Computed properties of AlFeNi2C (P4/mmm)

This crystal was built from MgFeNi2C (P4/mmm) by replacing Mg by Al.

How was it computed?
The geometry is from r2SCAN (our DFT code, 500 eV cutoff) under symmetry constraints. Single-point runs followed with PBEsol+SOC (VASP). Values from PBEsol (our DFT code) and the machine-learned potential PET-OMat-S follow a separate relaxation.

Computing times, on virtual CPUs of a shared AMD EPYC server
Method | k-points | One run
r2SCAN (our DFT code) | 10×10×10 | 84 s on 1 CPU
r2SCAN (VASP) | 10×10×10 | not given
PBEsol (our DFT code) | 10×10×10 | 53 s on 1 CPU
PBEsol+SOC (VASP) | 10×10×10 | not given
MS1 (VASP) | 10×10×10 | not given
r2SCAN (our DFT code, second run) | 10×10×10 | 49 s on 1 CPU
RPA@PBEsol (VASP) | n/a | not given
PET-OMat-S | n/a | under 1 s on 1 CPU
PBEsol+DMFT (w2dynamics) | 16×16×16 | not given
One run is the wall time to compute the 5-atom cell from scratch, at fixed geometry with those k-points, plus any analysis of its bands, orbitals and charges, which differs between methods. The RPA's time for a cell covers about twenty starts of its program, on the primitive cell and several k-meshes, which count as one run. DMFT's k-points and times are for primitive cells, which can have fewer atoms, and one run covers its bands and all the iterations of its loop.

r2SCAN tends to overstate a metal's moments. The formation energy's elemental references include diamond-cubic C. The density of states is a broadened average over interpolated bands, and can be 20% or more from the value at the Fermi level itself. The spins were started parallel, and another order may lie lower.

What does the calculation predict?
Formation energy (eV/atom): r2SCAN gives −0.166, PBEsol gives −0.255, PET-OMat-S gives −0.217
Spin moment per atom (μB): r2SCAN gives 0.32, PBEsol gives 0.15, PBEsol+SOC gives 0.21
Volume per atom (Å³): r2SCAN gives 10.59, PBEsol gives 10.26, PET-OMat-S gives 10.57
Bulk modulus (GPa): PBEsol gives 217, PET-OMat-S gives 208
Density of states at E_F (states/eV per atom): r2SCAN gives 0.40, PBEsol gives 0.54, PBEsol+SOC gives 0.51
Shear modulus (GPa): PBEsol gives 97, PET-OMat-S gives 93

It has no band gap in r2SCAN, and the states at the Fermi level are mainly Ni d and Fe d. The hybrid HSE06 in our DFT code has no result, as its electronic state failed the program's own checks. Dynamical mean-field theory (PBEsol+DMFT in w2dynamics; U = 6.6 eV and J = 0.82 eV on Fe d; U = 8.5 eV and J = 0.93 eV on Ni d) describes the paramagnet at 600 K. Such results depend on U and J. The paramagnet is a metal whose quasiparticles are damped, so its mass enhancement is rough. It has a mass enhancement of 2.3 and unscreened d moments of up to 0.9 μB.

What is known of its stability?
At 0 K, PET-OMat-S finds no imaginary vibration in a supercell of 40 atoms. The RPA's numerical error is about 5 meV per atom in a crystal with a clear gap and 15 in one without (40 in a magnetic metal), or at times three times that, so it doesn't resolve smaller differences. Its formation energies count from magnetic elements whose own energies can be 0.1 to 0.2 eV per atom off. In RPA@PBEsol (VASP), at the r2SCAN geometry and so with some strain energy, this crystal's formation energy from the elements is −0.142 eV/atom.

Where are the atoms?
The crystal is tetragonal (P4/mmm). Its primitive cell in POSCAR format:
AlFeNi2C
1.0
3.7376 0 0
0 3.7376 0
0 0 3.7917
C Al Fe Ni
1 1 1 2
Direct
0.5 0.5 0.5
0 0 0
0.5 0.5 0
0 0.5 0.5
0.5 0 0.5